Relaxed structures: Ti2InN

In Ti2InN, one N atom in 8 was replaced by B or Se. All runs used one cell of 32 atoms, in which the atoms and the lattice relaxed.

Ti2InN (P63/mmc), relaxed in N12 (VASP):
{"group": "P6_3/mmc", "cell": {"a": 3.073, "c": 13.766}, "sites": [["In", "2d", "1/3", "2/3", 0.75], ["N", "2a", 0, 0, 0], ["Ti", "4f", "1/3", "2/3", 0.0772]]}

Ti2InN (P63/mmc), relaxed in r2SCAN+SOC (our DFT code):
{"group": "P6_3/mmc", "cell": {"a": 3.07, "c": 14.011}, "sites": [["In", "2d", "1/3", "2/3", 0.75], ["N", "2a", 0, 0, 0], ["Ti", "4f", "1/3", "2/3", 0.0796]]}

B substituting for N in Ti2InN (P63/mmc), 1 in 8, relaxed in r2SCAN (our DFT code):
{"group": "P-3m1", "cell": {"a": 6.208, "c": 13.947}, "sites": [["B", "1a", 0, 0, 0], ["In", "2d", "1/3", "2/3", 0.7472], ["In", "6i", 0.1668, 0.3336, 0.2506], ["N", "1b", 0, 0, 0.5], ["N", "3e", 0, 0.5, 0], ["N", "3f", 0, 0.5, 0.5], ["Ti", "2d", "1/3", "2/3", 0.0782], ["Ti", "2d", "1/3", "2/3", 0.4224], ["Ti", "6i", 0.1665, 0.3331, 0.578], ["Ti", "6i", 0.1709, 0.3417, 0.9201]]}

B substituting for N in Ti2InN (P63/mmc), 1 in 8, relaxed in PBEsol (our DFT code):
{"group": "P-3m1", "cell": {"a": 6.169, "c": 13.83}, "sites": [["B", "1a", 0, 0, 0], ["In", "2d", "1/3", "2/3", 0.747], ["In", "6i", 0.1667, 0.3335, 0.2507], ["N", "1b", 0, 0, 0.5], ["N", "3e", 0, 0.5, 0], ["N", "3f", 0, 0.5, 0.5], ["Ti", "2d", "1/3", "2/3", 0.078], ["Ti", "2d", "1/3", "2/3", 0.4228], ["Ti", "6i", 0.1666, 0.3331, 0.5776], ["Ti", "6i", 0.1711, 0.3422, 0.9199]]}

B substituting for N in Ti2InN (P63/mmc), 1 in 8, relaxed in N12 (VASP):
{"group": "P-3m1", "cell": {"a": 6.17, "c": 13.824}, "sites": [["B", "1a", 0, 0, 0], ["In", "2d", "1/3", "2/3", 0.7466], ["In", "6i", 0.1667, 0.3335, 0.2507], ["N", "1b", 0, 0, 0.5], ["N", "3e", 0, 0.5, 0], ["N", "3f", 0, 0.5, 0.5], ["Ti", "2d", "1/3", "2/3", 0.0772], ["Ti", "2d", "1/3", "2/3", 0.4238], ["Ti", "6i", 0.1666, 0.3331, 0.5765], ["Ti", "6i", 0.1713, 0.3425, 0.9204]]}

B substituting for N in Ti2InN (P63/mmc), 1 in 8, relaxed in r2SCAN+SOC (our DFT code):
{"group": "P-3m1", "cell": {"a": 6.207, "c": 13.942}, "sites": [["B", "1a", 0, 0, 0], ["In", "2d", "1/3", "2/3", 0.7472], ["In", "6i", 0.1668, 0.3336, 0.2506], ["N", "1b", 0, 0, 0.5], ["N", "3e", 0, 0.5, 0], ["N", "3f", 0, 0.5, 0.5], ["Ti", "2d", "1/3", "2/3", 0.0782], ["Ti", "2d", "1/3", "2/3", 0.4224], ["Ti", "6i", 0.1665, 0.3331, 0.578], ["Ti", "6i", 0.1708, 0.3417, 0.92]]}

B substituting for N in Ti2InN (P63/mmc), 1 in 8, relaxed in HSE06 (our DFT code):
{"group": "P-3m1", "cell": {"a": 6.184, "c": 13.889}, "sites": [["B", "1a", 0, 0, 0], ["In", "2d", "1/3", "2/3", 0.7469], ["In", "6i", 0.1667, 0.3333, 0.2509], ["N", "1b", 0, 0, 0.5], ["N", "3e", 0, 0.5, 0], ["N", "3f", 0, 0.5, 0.5], ["Ti", "2d", "1/3", "2/3", 0.0777], ["Ti", "2d", "1/3", "2/3", 0.4233], ["Ti", "6i", 0.1666, 0.3332, 0.5771], ["Ti", "6i", 0.1709, 0.3418, 0.9204]]}

Se substituting for N in Ti2InN (P63/mmc), 1 in 8, relaxed in r2SCAN (our DFT code):
{"group": "P-3m1", "cell": {"a": 6.27, "c": 14.07}, "sites": [["In", "2d", "1/3", "2/3", 0.739], ["In", "6i", 0.1672, 0.3344, 0.2527], ["N", "1b", 0, 0, 0.5], ["N", "3e", 0, 0.5, 0], ["N", "3f", 0, 0.5, 0.5], ["Se", "1a", 0, 0, 0], ["Ti", "2d", "1/3", "2/3", 0.0807], ["Ti", "2d", "1/3", "2/3", 0.4239], ["Ti", "6i", 0.1661, 0.3321, 0.5761], ["Ti", "6i", 0.1861, 0.3722, 0.9122]]}

Se substituting for N in Ti2InN (P63/mmc), 1 in 8, relaxed in PBEsol (our DFT code):
{"group": "P-3m1", "cell": {"a": 6.229, "c": 13.94}, "sites": [["In", "2d", "1/3", "2/3", 0.7392], ["In", "6i", 0.1671, 0.3341, 0.2527], ["N", "1b", 0, 0, 0.5], ["N", "3e", 0, 0.5, 0], ["N", "3f", 0, 0.5, 0.5], ["Se", "1a", 0, 0, 0], ["Ti", "2d", "1/3", "2/3", 0.0805], ["Ti", "2d", "1/3", "2/3", 0.4242], ["Ti", "6i", 0.1662, 0.3323, 0.5758], ["Ti", "6i", 0.1856, 0.3711, 0.9126]]}

Se substituting for N in Ti2InN (P63/mmc), 1 in 8, relaxed in N12 (VASP):
{"group": "P-3m1", "cell": {"a": 6.23, "c": 13.916}, "sites": [["In", "2d", "1/3", "2/3", 0.7393], ["In", "6i", 0.1669, 0.3338, 0.2525], ["N", "1b", 0, 0, 0.5], ["N", "3e", 0, 0.5, 0], ["N", "3f", 0, 0.5, 0.5], ["Se", "1a", 0, 0, 0], ["Ti", "2d", "1/3", "2/3", 0.08], ["Ti", "2d", "1/3", "2/3", 0.425], ["Ti", "6i", 0.1662, 0.3324, 0.575], ["Ti", "6i", 0.1853, 0.3706, 0.9134]]}

Se substituting for N in Ti2InN (P63/mmc), 1 in 8, relaxed in r2SCAN+SOC (our DFT code):
{"group": "P-3m1", "cell": {"a": 6.269, "c": 14.065}, "sites": [["In", "2d", "1/3", "2/3", 0.739], ["In", "6i", 0.1672, 0.3344, 0.2527], ["N", "1b", 0, 0, 0.5], ["N", "3e", 0, 0.5, 0], ["N", "3f", 0, 0.5, 0.5], ["Se", "1a", 0, 0, 0], ["Ti", "2d", "1/3", "2/3", 0.0808], ["Ti", "2d", "1/3", "2/3", 0.4239], ["Ti", "6i", 0.1661, 0.3321, 0.5761], ["Ti", "6i", 0.1861, 0.3722, 0.9122]]}

Se substituting for N in Ti2InN (P63/mmc), 1 in 8, relaxed in HSE06 (our DFT code):
{"group": "P-3m1", "cell": {"a": 6.242, "c": 14.023}, "sites": [["In", "2d", "1/3", "2/3", 0.7389], ["In", "6i", 0.1671, 0.3342, 0.2526], ["N", "1b", 0, 0, 0.5], ["N", "3e", 0, 0.5, 0], ["N", "3f", 0, 0.5, 0.5], ["Se", "1a", 0, 0, 0], ["Ti", "2d", "1/3", "2/3", 0.0804], ["Ti", "2d", "1/3", "2/3", 0.425], ["Ti", "6i", 0.1661, 0.3322, 0.5751], ["Ti", "6i", 0.1861, 0.3722, 0.9126]]}
